NiFe6Ge6 (Immm)

NiFe6Ge6 was derived from MnFe6Ge6 (Immm) by replacing Mn by Ni.

Method
r2SCAN: meta-GGA DFT (VASP), gave the structure
PBEsol: plane-wave DFT (GPAW), relaxed for itself
MACE-MPA-0: machine-learned potential, relaxed for itself

Computing times, on virtual CPUs of a shared Intel Xeon server
Method | k-points | One run
r2SCAN (VASP) | 8×8×8 | not given
r2SCAN (GPAW) | 8×8×8 | 27 min on 8 CPUs
PBEsol (GPAW) | 8×8×8 | 12 min on 8 CPUs
MACE-MPA-0 | n/a | under 1 s on 1 CPU
PBEsol+DMFT (w2dynamics) | 8×8×8 | not given
One run is the wall time to compute the 13-atom cell from scratch, at fixed geometry with those k-points, plus any analysis of its bands, orbitals and charges, which differs between methods. DMFT's k-points and times are for primitive cells, which can have fewer atoms, and one run covers its bands and all the iterations of its loop.

A machine-learned potential finds that this structure, once disturbed, distorts and gains at least 26 meV per atom. r2SCAN tends to overstate a metal's moments. The spins were started parallel, and another order may lie lower.

Structure
data_NiFe6Ge6
_symmetry_space_group_name_H-M 'Immm'
_symmetry_Int_Tables_number 71
_cell_length_a 5.026
_cell_length_b 8.055
_cell_length_c 8.642
_cell_angle_alpha 90
_cell_angle_beta 90
_cell_angle_gamma 90
loop_
_atom_site_label
_atom_site_fract_x
_atom_site_fract_y
_atom_site_fract_z
Ni1 0 0 0
Fe1 0 0.2406 0.5
Fe2 0.25 0.25 0.25
Ge1 0 0.3364 0
Ge2 0 0 0.3157
Ge3 0.5 0 0.155

Stability
At 0 K, MACE-MPA-0 finds it unstable, with imaginary vibration at the zone centre (down to 144i cm⁻¹). In r2SCAN it is unstable against its elements.

Properties
Property | Method and value
Formation energy (eV/atom) | r2SCAN gives 0.025, PBEsol gives −0.138, MACE-MPA-0 gives −0.040
Spin moment per atom (μB) | r2SCAN gives 1.03, PBEsol gives 0.68
Volume per atom (Å³) | r2SCAN gives 13.46, PBEsol gives 12.81, MACE-MPA-0 gives 13.39
Bulk modulus (GPa) | MACE-MPA-0 gives 127

It has no band gap in r2SCAN, and the states at the Fermi level are mainly Fe d. Dynamical mean-field theory (PBEsol+DMFT in w2dynamics; U = 6.6 eV and J = 0.82 eV on Fe d; U = 8.5 eV and J = 0.93 eV on Ni d) describes the paramagnet at 600 K. Such results depend on U and J. The paramagnet is a metal whose quasiparticles are damped, so its mass enhancement is rough. It has a mass enhancement of 3.5 and unscreened d moments of up to 1.4 μB.